Relaxed structures: BaCe2ZnS5

One point defect at a time was put into BaCe2ZnS5: Ba vacancy; Zn-on-Ce antisite. The perfect cell has 36 atoms. Its lattice was held, and the atoms relaxed.

BaCe2ZnS5 (I4/mcm), spin-polarized, relaxed in r2SCAN:
{"group": "I4/mcm", "cell": {"a": 7.893, "c": 13.685}, "sites": [["Ba", "4a", 0, 0, 0.25], ["Ce", "8h", 0.1601, 0.3399, 0.5], ["S", "4c", 0, 0, 0], ["S", "16l", 0.1504, 0.3496, 0.1356], ["Zn", "4b", 0, 0.5, 0.25]]}

A neutral Ba vacancy in BaCe2ZnS5 (I4/mcm), 36-atom cell, spin-polarized, relaxed in PBEsol:
{"group": "C222", "cell": {"a": 10.913, "b": 13.502, "c": 10.913}, "sites": [["Ba", "2b", 0, 0.5, 0], ["Ba", "2c", 0, 0.5, 0.5], ["Ba", "2d", 0, 0, 0.5], ["Ce", "4k", 0.25, 0.25, 0.5868], ["Ce", "4k", 0.25, 0.25, 0.9075], ["Ce", "8l", 0.0897, 0.2482, 0.2445], ["S", "4g", 0, 0.2525, 0], ["S", "4h", 0, 0.2537, 0.5], ["S", "8l", 0.099, 0.3847, 0.749], ["S", "8l", 0.1026, 0.121, 0.7413], ["S", "8l", 0.2442, 0.3797, 0.0989], ["S", "8l", 0.2489, 0.1158, 0.3975], ["Zn", "8l", 0.245, 0.0002, 0.7581]]}

A neutral Ba vacancy in BaCe2ZnS5 (I4/mcm), 36-atom cell, spin-polarized, relaxed in r2SCAN:
{"group": "C222", "cell": {"a": 11.163, "b": 13.685, "c": 11.163}, "sites": [["Ba", "2b", 0, 0.5, 0], ["Ba", "2c", 0, 0.5, 0.5], ["Ba", "2d", 0, 0, 0.5], ["Ce", "4k", 0.25, 0.25, 0.584], ["Ce", "4k", 0.25, 0.25, 0.9111], ["Ce", "8l", 0.0866, 0.2479, 0.2436], ["S", "4g", 0, 0.2518, 0], ["S", "4h", 0, 0.2543, 0.5], ["S", "8l", 0.1007, 0.385, 0.7501], ["S", "8l", 0.1061, 0.1212, 0.7403], ["S", "8l", 0.2432, 0.3804, 0.1015], ["S", "8l", 0.248, 0.1147, 0.3972], ["Zn", "8l", 0.2457, 0, 0.2433]]}
